Relaxed structures: NaLi2Sb

In NaLi2Sb, every Li atom was replaced by Ag or Au. Each began in the structure of NaLi2Sb, and the atoms and the lattice relaxed within its symmetry.

NaLi2Sb (Fm-3m), relaxed in PBEsol (VASP):
{"group": "Fm-3m", "cell": {"a": 6.774}, "sites": [["Li", "8c", 0.25, 0.25, 0.25], ["Na", "4b", 0, 0, 0.5], ["Sb", "4a", 0, 0, 0]]}
